Relaxed structures: HfZrMo2N4

Biaxial strain was applied to HfZrMo2N4 in the (001) plane. Positive strain is tensile. Indices refer to the conventional cell of the ordered crystal (Pmm2). The atoms and the rest of the lattice relaxed, so that the only stress is the imposed one.

HfZrMo2N4 (Pmm2), relaxed in r2SCAN (VASP):
{"group": "Pmm2", "cell": {"a": 2.996, "b": 5.566, "c": 5.207}, "sites": [["Hf", "1a", 0, 0, 0.33], ["Mo", "1c", 0.5, 0, 0.8354], ["Mo", "1d", 0.5, 0.5, 0.1661], ["N", "2g", 0, 0.2491, 0.003], ["N", "2h", 0.5, 0.2467, 0.496], ["Zr", "1b", 0, 0.5, 0.6706]]}

HfZrMo2N4 (Pmm2), relaxed in PBEsol (VASP):
{"group": "Pmm2", "cell": {"a": 2.986, "b": 5.49, "c": 5.183}, "sites": [["Hf", "1a", 0, 0, 0.3304], ["Mo", "1c", 0.5, 0, 0.8345], ["Mo", "1d", 0.5, 0.5, 0.1667], ["N", "2g", 0, 0.2492, 0.0026], ["N", "2h", 0.5, 0.2473, 0.4966], ["Zr", "1b", 0, 0.5, 0.67]]}

HfZrMo2N4 (Pmm2), -2% biaxial strain in the (001) plane, relaxed in r2SCAN (VASP):
{"group": "Pmm2", "cell": {"a": 2.937, "b": 5.455, "c": 5.273}, "sites": [["Hf", "1a", 0, 0, 0.3286], ["Mo", "1c", 0.5, 0, 0.8344], ["Mo", "1d", 0.5, 0.5, 0.1672], ["N", "2g", 0, 0.2492, 0.003], ["N", "2h", 0.5, 0.247, 0.4958], ["Zr", "1b", 0, 0.5, 0.6721]]}

HfZrMo2N4 (Pmm2), -2% biaxial strain in the (001) plane, relaxed in PBEsol (VASP):
{"group": "Pmm2", "cell": {"a": 2.926, "b": 5.381, "c": 5.256}, "sites": [["Hf", "1a", 0, 0, 0.3284], ["Mo", "1c", 0.5, 0, 0.8331], ["Mo", "1d", 0.5, 0.5, 0.1682], ["N", "2g", 0, 0.2493, 0.0027], ["N", "2h", 0.5, 0.2475, 0.4965], ["Zr", "1b", 0, 0.5, 0.672]]}

HfZrMo2N4 (Pmm2), -1% biaxial strain in the (001) plane, relaxed in r2SCAN (VASP):
{"group": "Pmm2", "cell": {"a": 2.967, "b": 5.51, "c": 5.239}, "sites": [["Hf", "1a", 0, 0, 0.3293], ["Mo", "1c", 0.5, 0, 0.835], ["Mo", "1d", 0.5, 0.5, 0.1666], ["N", "2g", 0, 0.2491, 0.003], ["N", "2h", 0.5, 0.2468, 0.4959], ["Zr", "1b", 0, 0.5, 0.6713]]}

HfZrMo2N4 (Pmm2), -1% biaxial strain in the (001) plane, relaxed in PBEsol (VASP):
{"group": "Pmm2", "cell": {"a": 2.956, "b": 5.436, "c": 5.218}, "sites": [["Hf", "1a", 0, 0, 0.3295], ["Mo", "1c", 0.5, 0, 0.8339], ["Mo", "1d", 0.5, 0.5, 0.1673], ["N", "2g", 0, 0.2493, 0.0026], ["N", "2h", 0.5, 0.2474, 0.4965], ["Zr", "1b", 0, 0.5, 0.6709]]}

HfZrMo2N4 (Pmm2), +1% biaxial strain in the (001) plane, relaxed in r2SCAN (VASP):
{"group": "Pmm2", "cell": {"a": 3.027, "b": 5.622, "c": 5.174}, "sites": [["Hf", "1a", 0, 0, 0.3307], ["Mo", "1c", 0.5, 0, 0.8356], ["Mo", "1d", 0.5, 0.5, 0.1657], ["N", "2g", 0, 0.249, 0.003], ["N", "2h", 0.5, 0.2466, 0.4961], ["Zr", "1b", 0, 0.5, 0.6698]]}

HfZrMo2N4 (Pmm2), +1% biaxial strain in the (001) plane, relaxed in PBEsol (VASP):
{"group": "Pmm2", "cell": {"a": 3.016, "b": 5.545, "c": 5.149}, "sites": [["Hf", "1a", 0, 0, 0.3312], ["Mo", "1c", 0.5, 0, 0.8348], ["Mo", "1d", 0.5, 0.5, 0.1663], ["N", "2g", 0, 0.2492, 0.0026], ["N", "2h", 0.5, 0.2472, 0.4966], ["Zr", "1b", 0, 0.5, 0.6692]]}

HfZrMo2N4 (Pmm2), +2% biaxial strain in the (001) plane, relaxed in r2SCAN (VASP):
{"group": "Pmm2", "cell": {"a": 3.057, "b": 5.677, "c": 5.141}, "sites": [["Hf", "1a", 0, 0, 0.3313], ["Mo", "1c", 0.5, 0, 0.8357], ["Mo", "1d", 0.5, 0.5, 0.1655], ["N", "2g", 0, 0.2489, 0.003], ["N", "2h", 0.5, 0.2465, 0.4962], ["Zr", "1b", 0, 0.5, 0.6691]]}

HfZrMo2N4 (Pmm2), +2% biaxial strain in the (001) plane, relaxed in PBEsol (VASP):
{"group": "Pmm2", "cell": {"a": 3.046, "b": 5.6, "c": 5.116}, "sites": [["Hf", "1a", 0, 0, 0.3319], ["Mo", "1c", 0.5, 0, 0.835], ["Mo", "1d", 0.5, 0.5, 0.166], ["N", "2g", 0, 0.2491, 0.0026], ["N", "2h", 0.5, 0.2471, 0.4967], ["Zr", "1b", 0, 0.5, 0.6684]]}

HfZrMo2N4 (Pmm2), +2% biaxial strain in the (001) plane, other dimensions held, relaxed in r2SCAN (VASP):
{"group": "Pmm2", "cell": {"a": 3.057, "b": 5.677, "c": 5.206}, "sites": [["Hf", "1a", 0, 0, 0.3305], ["Mo", "1c", 0.5, 0, 0.8358], ["Mo", "1d", 0.5, 0.5, 0.1656], ["N", "2g", 0, 0.249, 0.0031], ["N", "2h", 0.5, 0.2465, 0.4959], ["Zr", "1b", 0, 0.5, 0.67]]}

HfZrMo2N4 (Pmm2), +2% biaxial strain in the (001) plane, other dimensions held, relaxed in PBEsol (VASP):
{"group": "Pmm2", "cell": {"a": 3.046, "b": 5.6, "c": 5.183}, "sites": [["Hf", "1a", 0, 0, 0.331], ["Mo", "1c", 0.5, 0, 0.835], ["Mo", "1d", 0.5, 0.5, 0.1663], ["N", "2g", 0, 0.2491, 0.0027], ["N", "2h", 0.5, 0.2471, 0.4965], ["Zr", "1b", 0, 0.5, 0.6694]]}
